Relaxed structures: W2CoNi2Si4

In W2CoNi2Si4, a fraction x of the W atoms was replaced by Mo. Every composition used one cell of 9 atoms with 2 of these sites, and the atoms and the lattice relaxed.

W2CoNi2Si4 (Imm2), relaxed in PBEsol (our DFT code):
{"group": "Imm2", "cell": {"a": 3.68, "b": 5.582, "c": 12.12}, "sites": [["Co", "2a", 0, 0, 0.6534], ["Ni", "2a", 0, 0, 0.0163], ["Ni", "2a", 0, 0, 0.3313], ["Si", "4d", 0, 0.239, 0.4992], ["Si", "4d", 0, 0.2465, 0.1675], ["W", "4d", 0, 0.2195, 0.8328]]}

W2CoNi2Si4 (Imm2), relaxed in vdW-DF2 (VASP):
{"group": "Imm2", "cell": {"a": 3.784, "b": 5.807, "c": 12.508}, "sites": [["Co", "2a", 0, 0, 0.6518], ["Ni", "2a", 0, 0, 0.0187], ["Ni", "2a", 0, 0, 0.3303], ["Si", "4d", 0, 0.2342, 0.4965], ["Si", "4d", 0, 0.2448, 0.1698], ["W", "4d", 0, 0.2169, 0.8333]]}

W2CoNi2Si4 (Imm2), relaxed in HSE06 (our DFT code):
{"group": "Imm2", "cell": {"a": 3.663, "b": 5.584, "c": 12.171}, "sites": [["Co", "2a", 0, 0, 0.6524], ["Ni", "2a", 0, 0, 0.0165], ["Ni", "2a", 0, 0, 0.3313], ["Si", "4d", 0, 0.2376, 0.4999], ["Si", "4d", 0, 0.2454, 0.1674], ["W", "4d", 0, 0.2164, 0.8327]]}

MoWCoNi2Si4 (Cm), relaxed in PBEsol (our DFT code):
{"group": "Cm", "cell": {"a": 13.367, "b": 3.655, "c": 5.585, "beta": 114.7}, "sites": [["Co", "2a", 0.3472, 0, 0.345], ["Mo", "2a", 0.1669, 0, 0.3837], ["Ni", "2a", 0.1685, 0.5, 0.6734], ["Ni", "2a", 0.4834, 0.5, 0.9813], ["Si", "2a", 0.0002, 0.5, 0.7369], ["Si", "2a", 0.0017, 0.5, 0.2633], ["Si", "2a", 0.3315, 0.5, 0.5858], ["Si", "2a", 0.3333, 0.5, 0.0775], ["W", "2a", 0.1674, 0, 0.9531]]}

MoWCoNi2Si4 (Cm), relaxed in vdW-DF2 (VASP):
{"group": "Cm", "cell": {"a": 13.813, "b": 3.763, "c": 5.808, "beta": 114.84}, "sites": [["Co", "2a", 0.349, 0, 0.3513], ["Mo", "2a", 0.1664, 0, 0.9524], ["Ni", "2a", 0.1694, 0.5, 0.6642], ["Ni", "2a", 0.4809, 0.5, 0.9833], ["Si", "2a", 0.0029, 0.5, 0.27], ["Si", "2a", 0.0041, 0.5, 0.7379], ["Si", "2a", 0.3292, 0.5, 0.0736], ["Si", "2a", 0.331, 0.5, 0.588], ["W", "2a", 0.167, 0, 0.3792]]}

MoWCoNi2Si4 (Cm), relaxed in HSE06 (our DFT code):
{"group": "Cm", "cell": {"a": 13.401, "b": 3.636, "c": 5.59, "beta": 114.58}, "sites": [["Co", "2a", 0.3482, 0, 0.3457], ["Mo", "2a", 0.1669, 0, 0.3805], ["Ni", "2a", 0.1686, 0.5, 0.6748], ["Ni", "2a", 0.483, 0.5, 0.9805], ["Si", "2a", 0.0017, 0.5, 0.2647], ["Si", "2a", 0.3313, 0.5, 0.587], ["Si", "2a", 0.3334, 0.5, 0.0761], ["Si", "2a", 0.4993, 0, 0.734], ["W", "2a", 0.1675, 0, 0.9568]]}

Mo2CoNi2Si4 (Imm2), relaxed in PBEsol (our DFT code):
{"group": "Imm2", "cell": {"a": 3.624, "b": 5.594, "c": 12.172}, "sites": [["Co", "2a", 0, 0, 0.6522], ["Mo", "4d", 0, 0.2105, 0.8329], ["Ni", "2a", 0, 0, 0.017], ["Ni", "2a", 0, 0, 0.3317], ["Si", "4d", 0, 0.2354, 0.4987], ["Si", "4d", 0, 0.2428, 0.1679]]}

Mo2CoNi2Si4 (Imm2), relaxed in vdW-DF2 (VASP):
{"group": "Imm2", "cell": {"a": 3.735, "b": 5.813, "c": 12.572}, "sites": [["Co", "2a", 0, 0, 0.6499], ["Mo", "4d", 0, 0.2081, 0.8333], ["Ni", "2a", 0, 0, 0.0198], ["Ni", "2a", 0, 0, 0.3308], ["Si", "4d", 0, 0.2321, 0.4963], ["Si", "4d", 0, 0.2422, 0.1701]]}

Mo2CoNi2Si4 (Imm2), relaxed in HSE06 (our DFT code):
{"group": "Imm2", "cell": {"a": 3.598, "b": 5.61, "c": 12.206}, "sites": [["Co", "2a", 0, 0, 0.6509], ["Mo", "4d", 0, 0.2062, 0.833], ["Ni", "2a", 0, 0, 0.0177], ["Ni", "2a", 0, 0, 0.3316], ["Si", "4d", 0, 0.2327, 0.4986], ["Si", "4d", 0, 0.2407, 0.1682]]}
